Computed properties of AuCu2Zn (Pmmm)

The starting structure is a calculated one from the Alexandria database (agm003188478).

The geometry is from r2SCAN (our DFT code, 500 eV cutoff) under symmetry constraints. Single-point runs followed with the hybrid HSE06 (our DFT code). Values from PBEsol (our DFT code) and the machine-learned potential PET-OMat-S follow a separate relaxation.

Computing times, on virtual CPUs of a shared AMD EPYC server
Method | k-points | One run
r2SCAN (our DFT code) | 13×10×7 | 39 s on 1 CPU
r2SCAN (VASP) | 13×10×7 | not given
PBEsol (our DFT code) | 13×10×7 | 23 s on 1 CPU
MVS (VASP) | 13×10×7 | not given
r2SCAN+SOC (our DFT code) | 13×10×7 | 48 s on 2 CPUs
HSE06 (our DFT code) | 12×10×7 | 28 s on 6 CPUs
PET-OMat-S | n/a | under 1 s on 1 CPU
One run is the wall time to compute the 4-atom cell from scratch, at fixed geometry with those k-points, plus any analysis of its bands, orbitals and charges, which differs between methods.

The Fermi velocity is from interpolated bands, which at times puts it 10 to 20% too low. HSE06 tends to make a metal's bands too wide and its moments too large, so a GGA is often nearer to measurement. The density of states is a broadened average over interpolated bands, and can be 20% or more from the value at the Fermi level itself.

The crystal is orthorhombic (Pmmm). Its primitive cell in extended XYZ format, in Å:
4
Lattice="2.7843 0 0 0 3.4869 0 0 0 5.5781" pbc="T T T"
Cu 0 0 1.511
Cu 0 0 4.067
Zn 1.392 1.743 2.789
Au 1.392 1.743 0

At 0 K, PBEsol finds no imaginary vibration at the zone centre.

Property | r2SCAN | HSE06 | PBEsol | PET-OMat-S
Formation energy (eV/atom) | −0.090 | n/a | −0.092 | −0.091
Volume per atom (Å³) | 13.54 | n/a | 13.32 | 13.99
Bulk modulus (GPa) | n/a | n/a | 154 | 126
Density of states at E_F (states/eV per atom) | 0.26 | 0.24 | 0.28 | n/a
Shear modulus (GPa) | n/a | n/a | 39 | 32
Debye temperature from elasticity (K) | n/a | n/a | 254 | 233
Highest phonon at Γ (cm⁻¹) | n/a | n/a | 215 | 199
Mean Fermi velocity (10⁵ m/s) | 10.4 | 11.7 | 9.9 | n/a

It has no band gap in r2SCAN. It has none in HSE06 either.